Relaxed structures: Ba2LuIrO6

One point defect at a time was put into Ba2LuIrO6: O vacancy; Ba vacancy; Lu-on-Ba antisite. The perfect cell has 30 atoms. Its lattice was held, and the atoms relaxed.

Ba2LuIrO6 (Fm-3m), spin-polarized, relaxed in r2SCAN:
{"group": "Fm-3m", "cell": {"a": 8.285}, "sites": [["Ba", "8c", 0.25, 0.25, 0.25], ["Ir", "4b", 0, 0, 0.5], ["Lu", "4a", 0, 0, 0], ["O", "24e", 0, 0, 0.2623]]}

Ba2LuIrO6 (Fm-3m), spin-polarized, relaxed in PBEsol:
{"group": "Fm-3m", "cell": {"a": 8.234}, "sites": [["Ba", "8c", 0.25, 0.25, 0.25], ["Ir", "4b", 0, 0, 0.5], ["Lu", "4a", 0, 0, 0], ["O", "24e", 0, 0, 0.2619]]}

A neutral O vacancy in Ba2LuIrO6 (Fm-3m), 30-atom cell, spin-polarized, relaxed in r2SCAN:
{"group": "Fmm2", "cell": {"a": 8.285, "b": 24.854, "c": 8.285}, "sites": [["Ba", "8b", 0.25, 0.25, 0.083], ["Ba", "16e", 0.2446, 0.0857, 0.5839], ["Ir", "4a", 0, 0, 0.8386], ["Ir", "8c", 0, 0.1661, 0.3307], ["Lu", "4a", 0, 0, 0.3456], ["Lu", "8c", 0, 0.1678, 0.8346], ["O", "4a", 0, 0, 0.5899], ["O", "8c", 0, 0.0778, 0.8481], ["O", "8c", 0, 0.0856, 0.3181], ["O", "8c", 0, 0.1635, 0.5722], ["O", "8c", 0, 0.1679, 0.0933], ["O", "8c", 0, 0.246, 0.3357], ["O", "8d", 0.2418, 0, 0.83], ["O", "16e", 0.2381, 0.1659, 0.3319]]}

A neutral O vacancy in Ba2LuIrO6 (Fm-3m), 30-atom cell, spin-polarized, relaxed in PBEsol:
{"group": "Fmm2", "cell": {"a": 8.234, "b": 24.701, "c": 8.234}, "sites": [["Ba", "8b", 0.25, 0.25, 0.0828], ["Ba", "16e", 0.2452, 0.0856, 0.5837], ["Ir", "4a", 0, 0, 0.8388], ["Ir", "8c", 0, 0.1663, 0.3309], ["Lu", "4a", 0, 0, 0.3449], ["Lu", "8c", 0, 0.1674, 0.8343], ["O", "4a", 0, 0, 0.5903], ["O", "8c", 0, 0.0787, 0.8473], ["O", "8c", 0, 0.0859, 0.3188], ["O", "8c", 0, 0.1637, 0.5715], ["O", "8c", 0, 0.1682, 0.0936], ["O", "8c", 0, 0.2459, 0.3358], ["O", "8d", 0.2412, 0, 0.8311], ["O", "16e", 0.2388, 0.1661, 0.3319]]}

A neutral Ba vacancy in Ba2LuIrO6 (Fm-3m), 30-atom cell, spin-polarized, relaxed in r2SCAN:
{"group": "I-4m2", "cell": {"a": 5.858, "c": 24.854}, "sites": [["Ba", "2c", 0, 0.5, 0.25], ["Ba", "4f", 0, 0.5, 0.0839], ["Ba", "4f", 0, 0.5, 0.5875], ["Ir", "2b", 0, 0, 0.5], ["Ir", "4e", 0, 0, 0.1665], ["Lu", "2a", 0, 0, 0], ["Lu", "4e", 0, 0, 0.329], ["O", "4e", 0, 0, 0.0871], ["O", "4e", 0, 0, 0.2428], ["O", "4e", 0, 0, 0.4212], ["O", "8g", 0.2361, 0.2361, 0.5], ["O", "16j", 0.2293, 0.2416, 0.1638]]}

A neutral Ba vacancy in Ba2LuIrO6 (Fm-3m), 30-atom cell, spin-polarized, relaxed in PBEsol:
{"group": "I-4m2", "cell": {"a": 5.822, "c": 24.701}, "sites": [["Ba", "2a", 0, 0, 0], ["Ba", "4e", 0, 0, 0.1661], ["Ba", "4e", 0, 0, 0.3374], ["Ir", "2c", 0, 0.5, 0.25], ["Ir", "4f", 0, 0.5, 0.5836], ["Lu", "2d", 0, 0.5, 0.75], ["Lu", "4f", 0, 0.5, 0.0794], ["O", "4f", 0, 0.5, 0.1708], ["O", "4f", 0, 0.5, 0.5068], ["O", "4f", 0, 0.5, 0.663], ["O", "8h", 0.2368, 0.2632, 0.25], ["O", "16j", 0.2299, 0.2579, 0.9139]]}

A neutral Lu-on-Ba antisite in Ba2LuIrO6 (Fm-3m), 30-atom cell, spin-polarized, relaxed in r2SCAN:
30
Lattice="4.1424 0 4.1424 4.1424 0 -4.1424 -4.1424 12.4271 0" pbc="T T T"
O 0.029 8.284 -2.162
Ba 2.04 2.069 -2.082
O 4.636 3.925 -2.103
Ba 2.088 6.275 -2.051
Ba 2.021 10.375 -2.084
O 3.788 0.032 -1.991
O 6.071 0.525 -0.573
O 1.997 4.205 -0.226
Lu 8.191 0.02 -0.059
Ir 4.089 0.071 -0.046
Lu 4.202 4.124 0.017
O -0.069 6.081 -0.009
O 4.227 6.278 0.024
Lu 0 8.286 0.011
Ir 4.128 8.284 0.012
O -2.177 8.368 -0.023
O 4.007 10.292 -0.006
O 0.138 10.497 -0.048
Ir 0.049 4.078 0.052
O 2.163 8.2 0.059
O 3.742 2.004 0.171
O 0.359 2.122 0.206
O 6.388 4.039 0.338
O 2.1 0.006 0.365
Lu 2.061 2.016 1.681
O 4.373 0.045 1.925
Ba 2.104 6.17 2.079
Ba 2.036 10.301 2.108
O 3.777 3.871 2.214
O -0.048 8.281 2.183

A neutral Lu-on-Ba antisite in Ba2LuIrO6 (Fm-3m), 30-atom cell, spin-polarized, relaxed in PBEsol:
30
Lattice="4.1169 0 4.1169 4.1169 0 -4.1169 -4.1169 12.3507 0" pbc="T T T"
Ba 2.033 2.058 -2.062
O 4.616 3.921 -2.104
O 0.037 8.237 -2.141
Ba 2.007 10.302 -2.068
O 3.75 0.013 -1.991
Ba 2.08 6.24 -2.042
O 6.015 0.516 -0.565
O 2 4.196 -0.24
Lu 8.144 0.018 -0.051
Ir 4.065 0.063 -0.043
Ir 0.048 4.058 0.046
Lu 4.179 4.103 0.013
O -0.083 6.04 -0.016
O 4.21 6.245 0.031
Lu 0.001 8.234 0.01
Ir 4.105 8.234 0.013
O -2.159 8.331 -0.025
O 3.977 10.225 -0.012
O 0.149 10.434 -0.045
O 2.148 8.142 0.063
O 3.713 1.992 0.157
O 0.368 2.11 0.209
O 6.326 4.009 0.346
O -2.018 12.338 0.364
Lu 2.061 2.031 1.682
O 4.351 0.051 1.924
Ba 2.093 6.139 2.061
Ba 2.023 10.231 2.096
O 3.726 3.825 2.208
O -0.052 8.221 2.162
